Computed properties of TaMoCN (P3m1)

TaMoCN was modelled from TaMoCN (P3m1; itself made from MoN by substitution) by rearranging the Mo and Ta atoms into a pattern of space group P3m1.

How was it computed?
The geometry is from r2SCAN (VASP, 520 eV cutoff) under symmetry constraints. Values from the machine-learned potential PET-MAD-S 1.6 follow a separate relaxation.

Computing times, on virtual CPUs of a shared Intel Xeon server
Method | k-points | One run
r2SCAN (VASP) | 13×13×2 | not given
r2SCAN (GPAW) | 13×13×2 | 14 min on 8 CPUs
r2SCAN-L (VASP) | 13×13×2 | not given
PET-MAD-S 1.6 | n/a | under 1 s on 1 CPU
One run is the wall time to compute the 16-atom cell from scratch, at fixed geometry with those k-points, plus any analysis of its bands, orbitals and charges, which differs between methods.

The formation energy's elemental references include diamond-cubic C. The density of states is a broadened average over interpolated bands, and can be 20% or more from the value at the Fermi level itself.

Where are the atoms?
The crystal is trigonal (P3m1). Its primitive cell in extended XYZ format, in Å:
16
Lattice="2.9354 0 0 -1.4677 2.5421 0 0 0 22.9922" pbc="T T T"
C 1.468 0.847 7.128
C 1.468 0.847 18.634
C 0 1.695 1.56
C 0 1.695 12.88
N 0 1.695 4.271
N 0 1.695 15.795
N 1.468 0.847 10.044
N 1.468 0.847 21.583
Mo 0 0 2.912
Mo 0 0 5.761
Mo 0 0 17.255
Mo 0 0 11.506
Ta 0 0 14.358
Ta 0 0 8.609
Ta 0 0 20.098
Ta 0 0 0.048

What does the calculation predict?
Property | r2SCAN | PET-MAD-S 1.6
Formation energy (eV/atom) | −0.576 | −0.565
Volume per atom (Å³) | 10.72 | 10.75
Bulk modulus (GPa) | n/a | 286
Density of states within 0.4 eV of E_F (states/eV per atom) | 0.38 | n/a

It has no band gap in r2SCAN, and the states at the Fermi level are mainly Mo d and Ta d.

What is known of its stability?
At 0 K, PET-MAD-S 1.6 finds it unstable, with imaginary vibration in a supercell of 64 atoms (down to 161i cm⁻¹). In r2SCAN another ordering, of space group P3m1, lies 12 meV/atom lower.